Sc2SSeH2 (P-3m1)

Sc2SSeH2 was modelled from Y2SSeH2 (P-3m1) by replacing Y by Sc.

Structure relaxed by r2SCAN in our DFT code. Also run on that structure: G0W0@HSE06 (VASP) and the hybrid HISS+SOC (our DFT code). Relaxed separately: PBEsol (VASP).

Computing times, on virtual CPUs of a shared AMD EPYC server
Method | k-points | One run
r2SCAN (our DFT code) | 8×8×3 | 14 s on 1 CPU
PBEsol (VASP) | 8×8×3 | not given
SCAN (GPAW) | 8×8×3 | not given
HSE06 (our DFT code) | 4×4×2 | 18 s on 1 CPU
HISS+SOC (our DFT code) | 4×4×2 | 80 s on 1 CPU
G0W0@HSE06 (VASP) | 5×5×2 | not given
QSGW (VASP) | 3×3×1 | not given
RPA@r2SCAN (VASP) | n/a | not given
One run is the wall time to compute the 6-atom cell from scratch, at fixed geometry with those k-points, plus any analysis of its bands, orbitals and charges, which differs between methods. The RPA's time for a cell covers about twenty starts of its program, on the primitive cell and several k-meshes, which count as one run.

The G0W0@HSE06 gap is rough, as its basis and k-mesh aren't fully converged. The formation energy's elemental references include the S8 molecule. HISS is a doubly range-separated hybrid on PBE, with exact exchange only at middle range.

The crystal is trigonal (P-3m1). Its primitive cell in JSON:
{"lattice_angstrom": [[3.5452, 0.0, 0.0], [-1.7726, 3.0702, 0.0], [0.0, 0.0, 7.334]], "species": ["H", "H", "S", "Se", "Sc", "Sc"], "fractional": [[0.3333, 0.6667, 0.7459], [0.6667, 0.3333, 0.2541], [0.0, 0.0, 0.5], [0.0, 0.0, 0.0], [0.3333, 0.6667, 0.2598], [0.6667, 0.3333, 0.7402]]}

At 0 K, r2SCAN finds no imaginary vibration at the zone centre. The RPA's numerical error is about 5 meV per atom in a crystal with a clear gap and 15 in one without, or at times three times that, so it doesn't resolve smaller differences. In RPA@r2SCAN (VASP), at the r2SCAN geometry, this crystal's formation energy from the elements is −1.436 eV/atom.

Property | Method and value
Band gap (eV) | r2SCAN gives 1.29, G0W0@HSE06 gives 2.35, PBEsol gives 0.89, HISS+SOC gives 2.11
Formation energy (eV/atom) | r2SCAN gives −1.454, PBEsol gives −1.359
Volume per atom (Å³) | r2SCAN gives 13.30, PBEsol gives 12.85
Bulk modulus (GPa) | PBEsol gives 106
Harmonic-mean electron mass (m_e) | r2SCAN gives 0.323, PBEsol gives 0.241
Harmonic-mean hole mass (m_e) | r2SCAN gives 0.19, PBEsol gives 0.14

In r2SCAN the gap is direct; the valence edge is mainly H s, Sc d, Se p and S p; the conduction edge is mainly Sc d. QSGW tends to overestimate gaps. The self-consistent QSGW in the program VASP gives a band gap of 2.23 eV.